Relaxed structures: Ta2Zn

A uniaxial stress strained Ta2Zn along [010]. Positive strain is tensile. Indices refer to the conventional cell of the ordered crystal (Fmmm). On the tetragonal axes of the simpler crystal in which Ta and Zn aren't told apart, [010] is of the type <110>. The atoms and the rest of the lattice relaxed, so that the only stress is the imposed one.

Ta2Zn (Fmmm), -1% uniaxial strain along [010], relaxed in r2SCAN (VASP):
{"group": "Fmmm", "cell": {"a": 3.594, "b": 4.271, "c": 13.115}, "sites": [["Ta", "8i", 0, 0, 0.3373], ["Zn", "4a", 0, 0, 0]]}

Ta2Zn (Fmmm), -1% uniaxial strain along [010], relaxed in PBEsol (VASP):
{"group": "Fmmm", "cell": {"a": 3.549, "b": 4.262, "c": 13.034}, "sites": [["Ta", "8i", 0, 0, 0.3371], ["Zn", "4a", 0, 0, 0]]}

Ta2Zn (Fmmm), +1% uniaxial strain along [010], relaxed in r2SCAN (VASP):
{"group": "Fmmm", "cell": {"a": 3.537, "b": 4.358, "c": 13.161}, "sites": [["Ta", "8i", 0, 0, 0.3365], ["Zn", "4a", 0, 0, 0]]}

Ta2Zn (Fmmm), +1% uniaxial strain along [010], relaxed in PBEsol (VASP):
{"group": "Fmmm", "cell": {"a": 3.496, "b": 4.348, "c": 13.065}, "sites": [["Ta", "8i", 0, 0, 0.3364], ["Zn", "4a", 0, 0, 0]]}

Ta2Zn (Fmmm), +2% uniaxial strain along [010], relaxed in r2SCAN (VASP):
{"group": "Fmmm", "cell": {"a": 3.511, "b": 4.401, "c": 13.177}, "sites": [["Ta", "8i", 0, 0, 0.3361], ["Zn", "4a", 0, 0, 0]]}

Ta2Zn (Fmmm), +2% uniaxial strain along [010], relaxed in PBEsol (VASP):
{"group": "Fmmm", "cell": {"a": 3.474, "b": 4.391, "c": 13.072}, "sites": [["Ta", "8i", 0, 0, 0.336], ["Zn", "4a", 0, 0, 0]]}

Ta2Zn (Fmmm), +2% uniaxial strain along [010], other dimensions held, relaxed in r2SCAN (VASP):
{"group": "Fmmm", "cell": {"a": 3.564, "b": 4.401, "c": 13.139}, "sites": [["Ta", "8i", 0, 0, 0.3363], ["Zn", "4a", 0, 0, 0]]}

Ta2Zn (Fmmm), +2% uniaxial strain along [010], other dimensions held, relaxed in PBEsol (VASP):
{"group": "Fmmm", "cell": {"a": 3.522, "b": 4.391, "c": 13.05}, "sites": [["Ta", "8i", 0, 0, 0.3361], ["Zn", "4a", 0, 0, 0]]}
